Relaxed structures: RuCo5Al6

The amount of Ni in RuCo5Al6 was varied, by putting it in place of one Co atom (site 3 of 3) in cells of 48, 24 and 12 atoms. In each cell the atoms and the lattice relaxed.

RuCo5Al6 (Cmmm), relaxed in r2SCAN+rVV10:
{"group": "Cmmm", "cell": {"a": 4.025, "b": 12.085, "c": 5.703}, "sites": [["Al", "4l", 0, 0.5, 0.2452], ["Al", "8n", 0, 0.1683, 0.2489], ["Co", "2a", 0, 0, 0], ["Co", "4i", 0, 0.3323, 0], ["Co", "4j", 0, 0.3311, 0.5], ["Ru", "2d", 0, 0, 0.5]]}

RuCo5Al6 (Cmmm), relaxed in HSE06:
{"group": "Cmmm", "cell": {"a": 4.015, "b": 12.06, "c": 5.692}, "sites": [["Al", "4l", 0, 0.5, 0.2463], ["Al", "8n", 0, 0.168, 0.2496], ["Co", "2a", 0, 0, 0], ["Co", "4i", 0, 0.3321, 0], ["Co", "4j", 0, 0.3306, 0.5], ["Ru", "2d", 0, 0, 0.5]]}

Ni substituting for Co (site 3 of 3) in RuCo5Al6 (Cmmm), 5% Ni, relaxed in r2SCAN:
48
Lattice="6.0517 -6.0542 0 2.0154 6.0524 5.7234 -2.0154 -6.0524 5.7234" pbc="T T T"
Co 2.017 -2.03 0.008
Co 0.001 0 0
Ru 2.02 -6.051 2.862
Co 0.009 -3.997 2.862
Co 4.033 -4.005 2.862
Ni 2.017 -2.04 2.862
Co 6.048 -2.049 2.862
Ru 0.013 -0.008 2.862
Ru 4.019 -0.013 2.862
Al 4.033 -10.069 4.299
Al 0.002 -6.054 4.318
Al 4.036 -6.056 4.32
Al 2.019 -4.031 4.313
Al 6.054 -4.017 4.301
Al -0.018 -2.035 4.314
Al 4.052 -2.041 4.314
Al 2.017 0.024 4.34
Al 6.049 -0.003 4.318
Al 2.017 4.015 4.297
Co 2.017 -10.078 5.726
Co 4.035 -8.084 5.723
Co 2.017 -6.059 5.726
Co 0.003 -4.016 5.716
Co 4.032 -4.025 5.721
Co 2.017 -2.03 5.715
Co 6.051 -2.032 5.724
Co 0.001 0 5.723
Co 4.033 -0.007 5.721
Co 2.018 2.037 5.731
Al 4.038 -10.069 7.146
Al 2.037 -8.093 7.132
Al 4.033 -6.055 7.128
Al 0.001 -6.028 7.107
Al 2.017 -4.015 7.149
Al 6.048 -4.017 7.148
Al 0.002 -2.037 7.149
Al 4.032 -2.041 7.15
Al 2.017 -0.002 7.129
Al 6.052 -0.004 7.127
Al 4.035 2.021 7.134
Al 1.998 4.017 7.133
Co 0.001 -4.008 8.585
Co 4.029 -4.014 8.585
Co 2.017 -2.046 8.585
Co 6.053 -2.047 8.585
Ru 0 0.001 8.585
Al 2.017 -4.015 10.022
Al 4.032 -2.041 10.021

Ni substituting for Co (site 3 of 3) in RuCo5Al6 (Cmmm), 5% Ni, relaxed in PBEsol:
48
Lattice="6.0446 -6.0458 0 2.0152 6.0461 5.7227 -2.0152 -6.0461 5.7227" pbc="T T T"
Co 2.015 -2.026 0.009
Co 0.001 0.001 0
Ru 2.016 -6.044 2.861
Co 0.008 -3.996 2.861
Co 4.028 -4.003 2.861
Ni 2.015 -2.031 2.861
Co 6.042 -2.041 2.861
Ru 0.013 -0.008 2.861
Ru 4.015 -0.012 2.861
Al 4.027 -10.055 4.3
Al 0 -6.047 4.321
Al 4.031 -6.048 4.323
Al 2.016 -4.024 4.314
Al 6.047 -4.009 4.302
Al -0.018 -2.035 4.314
Al 4.048 -2.04 4.315
Al 2.015 0.025 4.343
Al 6.043 -0.001 4.321
Al 2.016 4.009 4.298
Co 2.012 -10.067 5.725
Co 4.029 -8.073 5.722
Co 2.014 -6.052 5.726
Co 0.002 -4.011 5.714
Co 4.027 -4.021 5.721
Co 2.015 -2.026 5.714
Co 6.045 -2.027 5.723
Co 0.001 0.001 5.723
Co 4.029 -0.006 5.72
Co 2.017 2.035 5.731
Al 4.032 -10.055 7.143
Al 2.033 -8.086 7.131
Al 0 -6.021 7.102
Al 4.028 -6.048 7.124
Al 2.014 -4.008 7.146
Al 6.042 -4.009 7.146
Al 0.001 -2.037 7.147
Al 4.028 -2.04 7.147
Al 2.015 -0.001 7.125
Al 6.046 -0.002 7.123
Al 4.031 2.022 7.132
Al 1.997 4.012 7.131
Co 0 -4.008 8.584
Co 4.024 -4.012 8.584
Co 2.015 -2.039 8.584
Co 6.047 -2.039 8.584
Ru 0 0.001 8.584
Al 2.014 -4.008 10.022
Al 4.028 -2.04 10.021

Ni substituting for Co (site 3 of 3) in RuCo5Al6 (Cmmm), 5% Ni, relaxed in r2SCAN+rVV10:
48
Lattice="6.0389 -6.0412 0 2.0116 6.0399 5.7122 -2.0116 -6.0399 5.7122" pbc="T T T"
Co 2.013 -2.025 0.008
Co 0.001 0 0
Ru 2.015 -6.038 2.856
Co 0.008 -3.988 2.856
Co 4.025 -3.996 2.856
Ni 2.013 -2.036 2.856
Co 6.035 -2.044 2.856
Ru 0.013 -0.008 2.856
Ru 4.01 -0.013 2.856
Al 4.024 -10.048 4.291
Al 0.001 -6.042 4.31
Al 4.028 -6.043 4.312
Al 2.015 -4.022 4.305
Al 6.041 -4.008 4.293
Al -0.017 -2.031 4.305
Al 4.044 -2.037 4.306
Al 2.012 0.024 4.332
Al 6.036 -0.002 4.31
Al 2.013 4.007 4.289
Co 2.012 -10.057 5.714
Co 4.027 -8.067 5.712
Co 2.013 -6.046 5.715
Co 0.003 -4.008 5.705
Co 4.024 -4.017 5.71
Co 2.013 -2.025 5.704
Co 6.038 -2.027 5.713
Co 0.001 0 5.712
Co 4.024 -0.006 5.71
Co 2.014 2.032 5.72
Al 4.029 -10.048 7.132
Al 2.032 -8.076 7.118
Al 0.001 -6.016 7.092
Al 4.024 -6.042 7.114
Al 2.013 -4.006 7.134
Al 6.035 -4.008 7.134
Al 0.002 -2.033 7.135
Al 4.024 -2.037 7.135
Al 2.013 -0.002 7.114
Al 6.039 -0.003 7.112
Al 4.026 2.018 7.12
Al 1.994 4.009 7.119
Co 0.001 -4 8.568
Co 4.02 -4.006 8.568
Co 2.013 -2.041 8.568
Co 6.04 -2.043 8.568
Ru 0.001 0.001 8.568
Al 2.013 -4.006 10.002
Al 4.024 -2.037 10.001

Ni substituting for Co (site 3 of 3) in RuCo5Al6 (Cmmm), 5% Ni, relaxed in HSE06:
48
Lattice="6.0273 -6.0321 0 2.0058 6.0288 5.6994 -2.0058 -6.0288 5.6994" pbc="T T T"
Co 0.001 0 0.001
Ru 2.012 -6.027 2.85
Co 0.009 -3.975 2.85
Co 4.017 -3.984 2.85
Ni 2.009 -2.041 2.85
Co 6.023 -2.047 2.85
Ru 0.013 -0.009 2.85
Ru 4.001 -0.015 2.85
Al 4.017 -10.036 4.278
Al 0.003 -6.031 4.294
Al 4.02 -6.033 4.296
Al 2.011 -4.024 4.296
Al 6.029 -4.007 4.279
Al -0.021 -2.023 4.295
Al 4.04 -2.03 4.296
Al 2.008 0.028 4.318
Al 6.024 -0.003 4.294
Al 2.008 4.004 4.275
Co 2.01 -10.035 5.702
Co 4.02 -8.057 5.699
Co 2.01 -6.036 5.703
Co 0.004 -3.997 5.692
Co 4.015 -4.006 5.697
Co 2.009 -2.025 5.692
Co 6.026 -2.029 5.7
Co 0.001 0 5.699
Co 4.015 -0.007 5.696
Co 2.01 2.032 5.707
Co 4.015 4.004 5.707
Al 4.023 -10.036 7.12
Al 2.034 -8.059 7.103
Al 0.002 -6.001 7.081
Al 4.018 -6.031 7.105
Al 2.01 -4.004 7.124
Al 6.022 -4.007 7.121
Al 0.002 -2.025 7.124
Al 4.016 -2.03 7.124
Al 2.008 -0.003 7.105
Al 6.026 -0.004 7.103
Al 4.017 2.005 7.103
Al 1.985 4.005 7.104
Co 0.002 -3.987 8.549
Co 4.013 -3.994 8.549
Co 2.009 -2.044 8.549
Co 6.028 -2.047 8.549
Ru 0.001 0.001 8.549
Al 2.01 -4.004 9.975
Al 4.016 -2.03 9.974

Ni substituting for Co (site 3 of 3) in RuCo5Al6 (Cmmm), 10% Ni, relaxed in r2SCAN:
24
Lattice="2.0156 -6.0497 0 4.0309 -0.0001 5.7375 -4.0309 0.0001 5.7375" pbc="T T T"
Al 2.016 -4.028 1.414
Al -0.021 -2.036 1.415
Co 0.005 -4.005 2.869
Ni 2.015 -2.04 2.869
Ru 0.013 -0.007 2.869
Al 2.016 -4.028 4.324
Al -0.021 -2.036 4.323
Al -2.015 -0.004 4.328
Al 4.031 -6.027 4.351
Co 0 -4.015 5.73
Co 4.031 -4.016 5.745
Co 2.016 -2.029 5.722
Co 0 -0.005 5.74
Co 4.031 -0.005 5.735
Co -2.015 -2.029 5.753
Al 0 -6.027 7.124
Al 2.016 -0.004 7.147
Al 2.015 -4.013 7.164
Al 0.022 -2.038 7.151
Co -0.005 -3.997 8.606
Co 2.016 -2.047 8.606
Ru -0.013 -0.01 8.606
Al 2.015 -4.013 10.049
Al 0.022 -2.038 10.062

Ni substituting for Co (site 3 of 3) in RuCo5Al6 (Cmmm), 10% Ni, relaxed in PBEsol:
24
Lattice="2.0143 -6.0456 0 4.0276 -0.0003 5.735 -4.0276 0.0003 5.735" pbc="T T T"
Al 2.015 -4.023 1.413
Al -0.021 -2.037 1.414
Co 0.006 -4.006 2.867
Ni 2.014 -2.031 2.867
Ru 0.014 -0.008 2.867
Al 2.015 -4.023 4.322
Al -0.021 -2.037 4.321
Al -2.014 -0.003 4.328
Al 4.028 -6.023 4.352
Co 0 -4.013 5.728
Co 4.028 -4.013 5.742
Co 2.014 -2.027 5.718
Co 0 -0.006 5.738
Co 4.028 -0.006 5.732
Co -2.014 -2.027 5.752
Al 0.001 -6.023 7.118
Al 0.022 -2.039 7.147
Al 2.014 -0.004 7.142
Al 2.014 -4.008 7.16
Co -0.005 -3.999 8.602
Co 2.014 -2.041 8.602
Ru -0.013 -0.01 8.602
Al 2.014 -4.008 10.045
Al 0.022 -2.039 10.058

Ni substituting for Co (site 3 of 3) in RuCo5Al6 (Cmmm), 10% Ni, relaxed in r2SCAN+rVV10:
24
Lattice="2.0118 -6.0379 0 4.0228 -0.0003 5.7252 -4.0228 0.0003 5.7252" pbc="T T T"
Al 2.012 -4.02 1.41
Al -0.021 -2.032 1.412
Co 0.005 -3.997 2.863
Ni 2.011 -2.035 2.863
Ru 0.013 -0.007 2.863
Al 4.023 -6.016 4.342
Al 2.012 -4.02 4.315
Al -0.021 -2.032 4.314
Al -2.011 -0.004 4.319
Co 0 -4.008 5.718
Co 4.023 -4.008 5.732
Co -2.011 -2.024 5.741
Co 2.012 -2.025 5.71
Co 0 -0.005 5.728
Co 4.023 -0.005 5.722
Al 0 -6.016 7.108
Al 2.011 -4.005 7.148
Al 0.021 -2.034 7.135
Al 2.012 -0.004 7.132
Co -0.005 -3.99 8.588
Co 2.012 -2.043 8.588
Ru -0.013 -0.01 8.588
Al 2.011 -4.005 10.027
Al 0.021 -2.034 10.04

Ni substituting for Co (site 3 of 3) in RuCo5Al6 (Cmmm), 10% Ni, relaxed in HSE06:
24
Lattice="2.0075 -6.0278 0 4.0165 0.0005 5.7102 -4.0165 -0.0005 5.7102" pbc="T T T"
Al 2.008 -4.022 1.408
Al -0.024 -2.024 1.41
Co 0.003 -3.985 2.855
Ni 2.008 -2.04 2.855
Ru 0.012 -0.008 2.855
Al 4.016 -6.001 4.326
Al 2.008 -4.022 4.302
Al -0.024 -2.024 4.3
Al -2.008 -0.003 4.3
Co 0 -3.996 5.703
Co 4.016 -3.995 5.717
Co -2.008 -2.025 5.723
Co 2.008 -2.024 5.697
Co 0 -0.006 5.713
Co 4.016 -0.005 5.707
Al -0.001 -6.002 7.094
Al 2.007 -4.004 7.134
Al 0.024 -2.026 7.119
Al 2.008 -0.002 7.12
Co -0.005 -3.977 8.565
Co 2.009 -2.046 8.565
Ru -0.012 -0.01 8.565
Al 2.007 -4.004 9.997
Al 0.024 -2.026 10.012

Ni substituting for Co (site 3 of 3) in RuCo5Al6 (Cmmm), 20% Ni, relaxed in r2SCAN:
12
Lattice="-4.0237 0 0 0 0 -5.7741 -2.0118 -6.0389 0" pbc="T T T"
Al -4.024 -6.022 -4.373
Al -4.024 -2.036 -4.363
Al -2.012 -4.018 -4.35
Co -4.024 -3.989 -2.887
Ni -2.012 -2.037 -2.887
Ru -4.024 -0.017 -2.887
Al -4.024 -6.022 -1.401
Al -2.012 -4.018 -1.424
Al -4.024 -2.036 -1.411
Co -4.024 -4.006 0
Co -2.012 -2.024 0
Co -4.024 -0.009 0

Ni substituting for Co (site 3 of 3) in RuCo5Al6 (Cmmm), 20% Ni, relaxed in PBEsol:
12
Lattice="-4.0208 0 0 0 0 -5.773 -2.0104 -6.0331 0" pbc="T T T"
Al -4.021 -6.014 -4.375
Al -4.021 -2.037 -4.363
Al -2.01 -4.013 -4.35
Co -4.021 -3.989 -2.887
Ni -2.01 -2.03 -2.887
Ru -4.021 -0.019 -2.887
Al -4.021 -6.014 -1.398
Al -2.01 -4.013 -1.423
Al -4.021 -2.037 -1.41
Co -4.021 -4.001 0
Co -2.01 -2.022 0
Co -4.021 -0.011 0

Ni substituting for Co (site 3 of 3) in RuCo5Al6 (Cmmm), 20% Ni, relaxed in r2SCAN+rVV10:
12
Lattice="-4.0157 0 0 0 0 -5.7616 -2.0079 -6.0268 0" pbc="T T T"
Al -4.016 -6.01 -4.364
Al -4.016 -2.032 -4.354
Al -2.008 -4.009 -4.34
Co -4.016 -3.982 -2.881
Ni -2.008 -2.033 -2.881
Ru -4.016 -0.017 -2.881
Al -4.016 -6.01 -1.397
Al -2.008 -4.009 -1.421
Al -4.016 -2.032 -1.408
Co -4.016 -3.998 0
Co -2.008 -2.02 0
Co -4.016 -0.009 0

Ni substituting for Co (site 3 of 3) in RuCo5Al6 (Cmmm), 20% Ni, relaxed in HSE06:
12
Lattice="-4.0088 0 0 0 0 -5.7537 -2.0044 -6.0168 0" pbc="T T T"
Al -4.009 -6.004 -4.353
Al -2.004 -4.007 -4.333
Al -4.009 -2.021 -4.349
Co -4.009 -3.971 -2.877
Ni -2.004 -2.038 -2.877
Ru -4.009 -0.013 -2.877
Al -4.009 -6.004 -1.401
Al -2.004 -4.007 -1.42
Al -4.009 -2.021 -1.405
Co -4.009 -3.989 0
Co -2.004 -2.021 0
Co -4.009 -0.006 0
